Relaxed structures: Ag3CuIn2

Shear strain was applied to Ag3CuIn2 between [001] and [010]. The strain is the decrease of the right angle between them, in hundredths of a radian. Indices refer to the conventional cell of the ordered crystal (Pm). Only the atoms relaxed in the strained cells.

Ag3CuIn2 (Pm), relaxed in vdW-DF3-opt1 (Quantum ESPRESSO):
{"group": "Pm", "cell": {"a": 3.101, "b": 4.584, "c": 7.593, "beta": 101.35}, "sites": [["Ag", "1a", 0.1156, 0, 0.232], ["Ag", "1b", 0.5558, 0.5, 0.1115], ["Ag", "1b", 0.888, 0.5, 0.7756], ["Cu", "1a", 0.7748, 0, 0.5502], ["In", "1a", 0.4382, 0, 0.8777], ["In", "1b", 0.2277, 0.5, 0.453]]}

Ag3CuIn2 (Pm), relaxed in r2SCAN+SOC (our DFT code):
{"group": "Pm", "cell": {"a": 3.107, "b": 4.612, "c": 7.64, "beta": 101.18}, "sites": [["Ag", "1a", 0.116, 0, 0.2323], ["Ag", "1b", 0.5557, 0.5, 0.1112], ["Ag", "1b", 0.8878, 0.5, 0.7757], ["Cu", "1a", 0.7751, 0, 0.5507], ["In", "1a", 0.4368, 0, 0.8767], ["In", "1b", 0.2286, 0.5, 0.4534]]}

Ag3CuIn2 (Pm), relaxed in HISS (our DFT code):
{"group": "Pm", "cell": {"a": 3.141, "b": 4.666, "c": 7.592, "beta": 101.52}, "sites": [["Ag", "1a", 0.1147, 0, 0.2297], ["Ag", "1b", 0.5567, 0.5, 0.1133], ["Ag", "1b", 0.8905, 0.5, 0.7792], ["Cu", "1a", 0.7727, 0, 0.5483], ["In", "1a", 0.4359, 0, 0.8746], ["In", "1b", 0.2295, 0.5, 0.4549]]}

Ag3CuIn2 (Pm), relaxed in LDA (CP2K):
{"group": "Pm", "cell": {"a": 3.066, "b": 4.537, "c": 7.486, "beta": 101.41}, "sites": [["Ag", "1a", 0.1153, 0, 0.2315], ["Ag", "1b", 0.5562, 0.5, 0.1121], ["Ag", "1b", 0.8883, 0.5, 0.7761], ["Cu", "1a", 0.7743, 0, 0.5495], ["In", "1a", 0.4382, 0, 0.8777], ["In", "1b", 0.2277, 0.5, 0.4532]]}

Ag3CuIn2 (Pm), +0.75% shear strain between [001] and [010], relaxed in r2SCAN (our DFT code):
6
Lattice="-0.6529 -0.0024 -3.0425 0.0177 4.6144 0 7.6608 0.0281 0.0058" pbc="T T T"
Ag 5.374 2.333 -2.697
Cu 3.729 4.627 -2.356
Ag 0.499 2.309 -1.69
In 6.428 0.027 -1.332
In 3.335 2.313 -0.683
Ag 1.72 4.619 -0.352

Ag3CuIn2 (Pm), +0.75% shear strain between [001] and [010], relaxed in PBEsol (our DFT code):
6
Lattice="-0.6465 -0.0024 -3.0184 0.0175 4.5749 0 7.5677 0.0278 0.0097" pbc="T T T"
Ag 5.311 2.312 -2.673
Cu 3.677 4.587 -2.335
Ag 0.497 2.289 -1.677
In 6.356 0.026 -1.318
In 3.292 2.294 -0.676
Ag 1.692 4.58 -0.348

Ag3CuIn2 (Pm), +0.75% shear strain between [001] and [010], relaxed in HISS (our DFT code):
6
Lattice="-0.6592 -0.0024 -3.0715 0.0176 4.6682 0.0001 7.6105 0.0284 0.0326" pbc="T T T"
Ag 5.354 2.359 -2.704
Cu 3.679 4.681 -2.364
Ag 0.505 2.336 -1.706
In 6.365 0.027 -1.319
In 3.323 2.341 -0.678
Ag 1.689 4.673 -0.345

Ag3CuIn2 (Pm), +0.75% shear strain between [001] and [010], relaxed in HSE06 (our DFT code):
6
Lattice="-0.6598 -0.0024 -3.0828 0.0176 4.6737 0.0001 7.6297 0.0284 0.0299" pbc="T T T"
Ag 5.363 2.362 -2.716
Cu 3.691 4.686 -2.375
Ag 0.502 2.339 -1.712
In 6.387 0.027 -1.326
In 3.328 2.343 -0.682
Ag 1.701 4.679 -0.349

Ag3CuIn2 (Pm), +0.75% shear strain between [001] and [010], relaxed in LDA (CP2K):
6
Lattice="-0.6425 -0.0023 -2.9956 0.0174 4.5369 0 7.514 0.0276 0.0112" pbc="T T T"
Ag 5.269 2.294 -2.651
Cu 3.649 4.549 -2.316
Ag 0.493 2.27 -1.664
In 6.313 0.027 -1.307
In 3.269 2.274 -0.67
Ag 1.682 4.541 -0.346

Ag3CuIn2 (Pm), +1.5% shear strain between [001] and [010], relaxed in r2SCAN (our DFT code):
6
Lattice="-0.6529 -0.0048 -3.0425 0.0354 4.6144 0 7.6608 0.0562 0.0058" pbc="T T T"
Ag 5.383 2.358 -2.698
Cu 3.746 4.639 -2.355
Ag 0.508 2.31 -1.69
In 6.428 0.054 -1.332
In 3.344 2.319 -0.683
Ag 1.738 4.624 -0.352

Ag3CuIn2 (Pm), +1.5% shear strain between [001] and [010], relaxed in PBEsol (our DFT code):
6
Lattice="-0.6465 -0.0047 -3.0184 0.035 4.5749 0 7.5677 0.0557 0.0097" pbc="T T T"
Ag 5.32 2.338 -2.673
Cu 3.693 4.599 -2.334
Ag 0.506 2.291 -1.677
In 6.356 0.054 -1.318
In 3.301 2.299 -0.676
Ag 1.709 4.584 -0.348

Ag3CuIn2 (Pm), +1.5% shear strain between [001] and [010], relaxed in HISS (our DFT code):
6
Lattice="-0.6592 -0.0048 -3.0715 0.0352 4.6682 0.0002 7.6105 0.0568 0.0326" pbc="T T T"
Ag 5.363 2.384 -2.705
Cu 3.696 4.693 -2.364
Ag 0.515 2.338 -1.707
In 6.365 0.054 -1.319
In 3.332 2.347 -0.678
Ag 1.706 4.678 -0.345

Ag3CuIn2 (Pm), +1.5% shear strain between [001] and [010], relaxed in HSE06 (our DFT code):
6
Lattice="-0.6598 -0.0048 -3.0828 0.0353 4.6737 0.0001 7.6297 0.0569 0.0299" pbc="T T T"
Ag 5.372 2.387 -2.716
Cu 3.709 4.699 -2.374
Ag 0.511 2.341 -1.712
In 6.387 0.054 -1.326
In 3.337 2.35 -0.682
Ag 1.718 4.683 -0.348

Ag3CuIn2 (Pm), +1.5% shear strain between [001] and [010], relaxed in LDA (CP2K):
6
Lattice="-0.6425 -0.0047 -2.9956 0.0347 4.5369 0.0001 7.514 0.0552 0.0112" pbc="T T T"
Ag 5.278 2.319 -2.651
Cu 3.666 4.561 -2.316
Ag 0.502 2.272 -1.664
In 6.313 0.054 -1.307
In 3.277 2.279 -0.67
Ag 1.7 4.546 -0.345

Ag3CuIn2 (Pm), +2.25% shear strain between [001] and [010], relaxed in r2SCAN (our DFT code):
6
Lattice="-0.6529 -0.0072 -3.0425 0.0531 4.6144 0 7.6608 0.0843 0.0058" pbc="T T T"
Ag 5.392 2.384 -2.698
Cu 3.763 4.652 -2.355
Ag 0.517 2.312 -1.69
In 6.429 0.081 -1.331
In 3.353 2.325 -0.684
Ag 1.756 4.629 -0.352

Ag3CuIn2 (Pm), +2.25% shear strain between [001] and [010], relaxed in PBEsol (our DFT code):
6
Lattice="-0.6465 -0.0071 -3.0184 0.0525 4.5749 0.0001 7.5677 0.0835 0.0097" pbc="T T T"
Ag 5.329 2.363 -2.673
Cu 3.71 4.611 -2.334
Ag 0.515 2.292 -1.677
In 6.356 0.08 -1.318
In 3.31 2.305 -0.677
Ag 1.727 4.589 -0.347

Ag3CuIn2 (Pm), +2.25% shear strain between [001] and [010], relaxed in vdW-DF3-opt1 (Quantum ESPRESSO):
6
Lattice="-0.6504 -0.0071 -3.032 0.0528 4.5848 0.0001 7.6155 0.0837 0.0094" pbc="T T T"
Ag 5.357 2.369 -2.685
Cu 3.736 4.622 -2.345
Ag 0.515 2.297 -1.684
In 6.398 0.081 -1.324
In 3.33 2.309 -0.68
Ag 1.744 4.598 -0.35

Ag3CuIn2 (Pm), +2.25% shear strain between [001] and [010], relaxed in r2SCAN+SOC (our DFT code):
6
Lattice="-0.6543 -0.0072 -3.0379 0.0531 4.6124 0.0001 7.6651 0.0842 0.0085" pbc="T T T"
Ag 5.393 2.383 -2.691
Cu 3.766 4.65 -2.35
Ag 0.516 2.311 -1.687
In 6.432 0.081 -1.328
In 3.354 2.324 -0.68
Ag 1.758 4.627 -0.351

Ag3CuIn2 (Pm), +2.25% shear strain between [001] and [010], relaxed in HISS (our DFT code):
6
Lattice="-0.6592 -0.0072 -3.0715 0.0527 4.6682 0.0002 7.6105 0.0852 0.0326" pbc="T T T"
Ag 5.372 2.409 -2.705
Cu 3.713 4.706 -2.363
Ag 0.524 2.341 -1.707
In 6.365 0.08 -1.318
In 3.341 2.354 -0.678
Ag 1.723 4.683 -0.344

Ag3CuIn2 (Pm), +2.25% shear strain between [001] and [010], relaxed in HSE06 (our DFT code):
6
Lattice="-0.6598 -0.0072 -3.0828 0.0529 4.6737 0.0002 7.6297 0.0853 0.0299" pbc="T T T"
Ag 5.382 2.412 -2.716
Cu 3.726 4.711 -2.374
Ag 0.52 2.343 -1.713
In 6.386 0.081 -1.326
In 3.347 2.356 -0.683
Ag 1.735 4.688 -0.348

Ag3CuIn2 (Pm), +2.25% shear strain between [001] and [010], relaxed in LDA (CP2K):
6
Lattice="-0.6425 -0.007 -2.9956 0.0521 4.5369 0.0001 7.514 0.0828 0.0112" pbc="T T T"
Ag 5.287 2.345 -2.651
Cu 3.682 4.573 -2.315
Ag 0.511 2.273 -1.664
In 6.314 0.081 -1.307
In 3.286 2.284 -0.67
Ag 1.717 4.55 -0.345
